Relaxed structures: BiTeCl

In BiTeCl, every Bi atom was replaced by Y, In or La. Each began in the structure of BiTeCl, and the atoms and the lattice relaxed within its symmetry.

YTeCl (P63mc), relaxed in r2SCAN+rVV10 (VASP):
{"group": "P6_3mc", "cell": {"a": 4.276, "c": 11.757}, "sites": [["Cl", "2a", 0, 0, 0.0162], ["Te", "2b", "1/3", "2/3", 0.7733], ["Y", "2b", "1/3", "2/3", 0.1286]]}

InTeCl (P63mc), unstable to distortion according to a learned potential, relaxed in r2SCAN+rVV10 (VASP):
{"group": "P6_3mc", "cell": {"a": 4.138, "c": 12.46}, "sites": [["Cl", "2a", 0, 0, 0.0134], ["In", "2b", "1/3", "2/3", 0.1428], ["Te", "2b", "1/3", "2/3", 0.7619]]}

LaTeCl (P63mc), relaxed in r2SCAN+rVV10 (VASP):
{"group": "P6_3mc", "cell": {"a": 4.791, "c": 10.104}, "sites": [["Cl", "2a", 0, 0, 0.0251], ["La", "2b", "1/3", "2/3", 0.1114], ["Te", "2b", "1/3", "2/3", 0.7816]]}

YTeCl (P63mc), held on the lattice of BiTeCl, relaxed in PBE+D3(BJ) (VASP):
{"group": "P6_3mc", "cell": {"a": 4.245, "c": 12.455}, "sites": [["Cl", "2a", 0, 0, 0.0182], ["Te", "2b", "1/3", "2/3", 0.7686], ["Y", "2b", "1/3", "2/3", 0.1313]]}

YTeCl (P63mc), held on the lattice of BiTeCl, relaxed in r2SCAN+rVV10 (VASP):
{"group": "P6_3mc", "cell": {"a": 4.259, "c": 12.628}, "sites": [["Cl", "2a", 0, 0, 0.0199], ["Te", "2b", "1/3", "2/3", 0.7664], ["Y", "2b", "1/3", "2/3", 0.1318]]}
